Relaxed structures: Ca3N2

In Ca3N2, one N atom in 12 (site 2 of 3) was replaced by C or Si. All runs used one cell of 30 atoms, in which the atoms and the lattice relaxed.

Ca3N2 (C2/m), relaxed in HSE06:
{"group": "C2/m", "cell": {"a": 14.941, "b": 3.772, "c": 9.298, "beta": 100.55}, "sites": [["Ca", "2a", 0, 0, 0], ["Ca", "4i", 0.0314, 0, 0.6605], ["Ca", "4i", 0.1258, 0.5, 0.2785], ["Ca", "4i", 0.172, 0.5, 0.966], ["Ca", "4i", 0.21, 0.5, 0.6209], ["N", "4i", 0.0311, 0.5, 0.8119], ["N", "4i", 0.1408, 0, 0.4885], ["N", "4i", 0.1832, 0, 0.1309]]}

C substituting for N (site 2 of 3) in Ca3N2 (C2/m), 1 in 12, spin-polarized, relaxed in HSE06:
30
Lattice="-0.0017 -7.6201 0.0021 7.4394 -1.9034 0.0325 -1.6429 3.8072 9.207" pbc="T T T"
Ca 4.829 -7.618 0.377
Ca 4.803 -3.804 0.377
N 2.443 -3.805 1.165
C 2.512 -7.625 1.268
N 6.685 -7.613 1.751
N 6.613 -3.827 1.811
Ca 1.449 -5.607 2.553
Ca 1.41 -2.017 2.559
Ca 6.377 -5.737 3.148
Ca 6.483 -1.893 3.142
Ca 3.78 -3.795 3.537
Ca 3.716 -0.018 3.597
N 1.31 -3.81 4.484
N 1.317 -0.005 4.505
N 4.506 -5.7 4.763
N 4.536 -1.922 4.769
Ca 2.107 -5.71 5.702
Ca 2.098 -1.913 5.71
Ca -0.635 -3.811 6.069
Ca -0.652 -0.002 6.06
Ca 4.367 -3.808 6.694
Ca 4.362 -0.002 6.717
N -0.873 -1.905 7.44
N -0.877 1.901 7.446
N 3.291 -1.898 8.046
N 3.298 1.9 8.047
Ca 0.962 -1.847 8.845
Ca 0.96 1.85 8.847
Ca 5.772 -5.703 9.206
Ca 5.771 -1.911 9.231

C substituting for N (site 2 of 3) in Ca3N2 (C2/m), 1 in 12, spin-polarized, relaxed in PBEsol:
30
Lattice="-0.0013 -7.5542 0.0011 7.3774 -1.8873 0.0402 -1.6192 3.7755 9.1404" pbc="T T T"
Ca 4.78 -7.551 0.392
Ca 4.754 -3.773 0.387
N 2.404 -3.771 1.154
C 2.479 -7.559 1.268
N 6.637 -7.548 1.738
N 6.568 -3.794 1.798
Ca 1.449 -5.56 2.538
Ca 1.412 -1.998 2.543
Ca 6.333 -5.685 3.137
Ca 6.438 -1.878 3.129
Ca 3.75 -3.762 3.513
Ca 3.689 -0.016 3.571
N 1.315 -3.776 4.448
N 1.323 -0.004 4.456
N 4.464 -5.648 4.742
N 4.497 -1.907 4.748
Ca 2.1 -5.658 5.67
Ca 2.093 -1.898 5.678
Ca -0.626 -3.777 6.019
Ca -0.645 -0.002 6.009
Ca 4.329 -3.775 6.655
Ca 4.325 0 6.674
N -0.865 -1.887 7.386
N -0.867 1.884 7.392
N 3.284 -1.879 7.993
N 3.295 1.882 7.997
Ca 0.964 -1.837 8.778
Ca 0.966 1.843 8.779
Ca 5.729 -5.654 9.148
Ca 5.735 -1.891 9.171

C substituting for N (site 2 of 3) in Ca3N2 (C2/m), 1 in 12, spin-polarized, relaxed in r2SCAN:
30
Lattice="-0.0011 -7.6268 0.0013 7.4109 -1.9056 0.0344 -1.6343 3.8116 9.2046" pbc="T T T"
Ca 4.805 -7.624 0.383
Ca 4.779 -3.809 0.379
N 2.424 -3.808 1.164
C 2.498 -7.632 1.267
N 6.664 -7.62 1.752
N 6.592 -3.83 1.813
Ca 1.455 -5.613 2.555
Ca 1.416 -2.016 2.561
Ca 6.47 -1.894 3.149
Ca 6.369 -5.741 3.157
Ca 3.771 -3.798 3.532
Ca 3.706 -0.016 3.596
N 1.308 -3.812 4.479
N 1.322 -0.004 4.498
N 4.485 -5.703 4.766
N 4.515 -1.925 4.771
Ca 2.099 -5.713 5.704
Ca 2.09 -1.916 5.712
Ca -0.643 -3.814 6.061
Ca -0.657 -0.002 6.052
Ca 4.341 -3.81 6.692
Ca 4.336 -0.003 6.714
N -0.872 -1.905 7.435
N -0.876 1.903 7.441
N 3.289 -1.899 8.046
N 3.299 1.902 8.048
Ca 0.962 -1.851 8.842
Ca 0.963 1.855 8.843
Ca 5.746 -5.708 9.203
Ca 5.752 -1.912 9.229

Si substituting for N (site 2 of 3) in Ca3N2 (C2/m), 1 in 12, spin-polarized, relaxed in HSE06:
30
Lattice="-0.0669 -7.9291 -0.0388 7.2562 -1.9167 -0.0397 -1.6624 3.9948 9.9442" pbc="T T T"
Ca 4.861 -7.975 0.444
Ca 4.699 -3.885 0.648
N 2.263 -3.932 0.868
Si 2.305 -0.105 1.484
N 6.753 -7.728 1.722
N 6.03 -3.867 2.498
Ca 1.095 -2.497 2.511
Ca 1.665 -5.446 2.598
Ca -0.33 0.151 3.164
Ca 5.986 -6.085 3.266
Ca 4.14 -3.668 4.053
Ca 3.433 -0.045 4.273
N 1.007 -3.924 4.541
N 4.191 -5.864 4.985
N 1.153 0.152 5.119
N 4.067 -1.915 5.594
Ca 1.894 -5.734 5.83
Ca 1.592 -2.006 5.829
Ca -1.028 -3.953 6.339
Ca -0.841 0.151 6.501
Ca 4.026 -3.644 7.371
Ca 3.949 -0.082 7.5
N -0.905 -1.976 7.851
N -0.969 2.13 7.885
N 3.303 2.054 8.814
N 3.339 -1.93 8.994
Ca 0.918 1.875 9.221
Ca 5.586 -5.849 9.326
Ca 0.996 -1.858 9.295
Ca -1.615 -0.25 9.818

Si substituting for N (site 2 of 3) in Ca3N2 (C2/m), 1 in 12, spin-polarized, relaxed in PBEsol:
30
Lattice="-0.065 -7.8357 -0.0308 7.2162 -1.8955 -0.0371 -1.6534 3.9386 9.8377" pbc="T T T"
Ca 4.828 -7.874 0.443
Ca 4.673 -3.836 0.636
N 2.261 -3.879 0.875
Si 2.292 -0.106 1.47
N 6.745 -7.647 1.681
N 6.009 -3.833 2.466
Ca 1.099 -2.464 2.51
Ca 1.674 -5.391 2.593
Ca -0.325 0.15 3.136
Ca 5.96 -6.031 3.235
Ca 4.113 -3.628 3.993
Ca 3.423 -0.055 4.212
N 0.987 -3.892 4.507
N 4.164 -5.795 4.949
N 1.159 0.137 5.053
N 4.042 -1.903 5.539
Ca 1.887 -5.675 5.799
Ca 1.591 -1.996 5.799
Ca -1.022 -3.913 6.284
Ca -0.848 0.132 6.428
Ca 3.991 -3.636 7.294
Ca 3.915 -0.079 7.406
N -0.912 -1.953 7.776
N -0.983 2.086 7.819
N 3.288 2.036 8.695
N 3.318 -1.909 8.898
Ca 0.916 1.852 9.118
Ca 0.983 -1.846 9.203
Ca 5.551 -5.779 9.268
Ca -1.604 -0.224 9.703

Si substituting for N (site 2 of 3) in Ca3N2 (C2/m), 1 in 12, spin-polarized, relaxed in r2SCAN:
30
Lattice="-0.0621 -7.9092 -0.0349 7.2688 -1.9164 -0.0414 -1.6712 3.9812 9.8823" pbc="T T T"
Ca 4.863 -7.95 0.42
Ca 4.705 -3.881 0.614
N 2.272 -3.925 0.889
Si 2.313 -0.105 1.475
N 6.762 -7.716 1.703
N 6.049 -3.872 2.455
Ca 1.102 -2.487 2.525
Ca 1.658 -5.445 2.613
Ca 5.998 -6.077 3.25
Ca -0.34 0.145 3.151
Ca 4.132 -3.666 3.987
Ca 3.447 -0.042 4.23
N 1.001 -3.918 4.547
N 4.2 -5.84 4.972
N 1.169 0.142 5.09
N 4.094 -1.916 5.53
Ca 1.908 -5.73 5.84
Ca 1.624 -2.002 5.835
Ca -1.008 -3.94 6.308
Ca -0.846 0.138 6.458
Ca 4.035 -3.668 7.296
Ca 3.96 -0.076 7.423
N -0.921 -1.967 7.82
N -0.983 2.115 7.85
N 3.294 2.046 8.725
N 3.33 -1.929 8.907
Ca 0.909 1.869 9.176
Ca 5.584 -5.834 9.293
Ca 0.983 -1.858 9.253
Ca -1.628 -0.236 9.752
